Relaxed structures: ZrNiSi2

Biaxial strain was applied to ZrNiSi2 in the (010) plane. Positive strain is tensile. Indices refer to the conventional cell of the ordered crystal (Pmn21). The atoms and the rest of the lattice relaxed, so that the only stress is the imposed one.

ZrNiSi2 (Pmn21), -0.5% biaxial strain in the (010) plane, relaxed in PBEsol (Quantum ESPRESSO):
{"group": "Pmn2_1", "cell": {"a": 3.826, "b": 5.667, "c": 5.154}, "sites": [["Ni", "2a", 0, 0.3993, 0.6383], ["Si", "2a", 0, 0.3629, 0.1375], ["Si", "2a", 0, 0.7523, 0.3581], ["Zr", "2a", 0, 0.9074, 0.8661]]}

ZrNiSi2 (Pmn21), -1% biaxial strain in the (010) plane, relaxed in PBEsol (Quantum ESPRESSO):
{"group": "Pmn2_1", "cell": {"a": 3.807, "b": 5.7, "c": 5.128}, "sites": [["Ni", "2a", 0, 0.3994, 0.6365], ["Si", "2a", 0, 0.3622, 0.1394], ["Si", "2a", 0, 0.7516, 0.3578], ["Zr", "2a", 0, 0.9091, 0.8663]]}

ZrNiSi2 (Pmn21), -1.5% biaxial strain in the (010) plane, relaxed in PBEsol (Quantum ESPRESSO):
{"group": "Pmn2_1", "cell": {"a": 3.787, "b": 5.732, "c": 5.102}, "sites": [["Ni", "2a", 0, 0.3996, 0.635], ["Si", "2a", 0, 0.3615, 0.141], ["Si", "2a", 0, 0.7509, 0.3575], ["Zr", "2a", 0, 0.9108, 0.8665]]}

ZrNiSi2 (Pmn21), -1.5% biaxial strain in the (010) plane, other dimensions held, relaxed in PBEsol (Quantum ESPRESSO):
{"group": "Pmn2_1", "cell": {"a": 3.787, "b": 5.638, "c": 5.102}, "sites": [["Ni", "2a", 0, 0.3983, 0.6362], ["Si", "2a", 0, 0.3625, 0.1382], ["Si", "2a", 0, 0.7522, 0.3587], ["Zr", "2a", 0, 0.9082, 0.867]]}
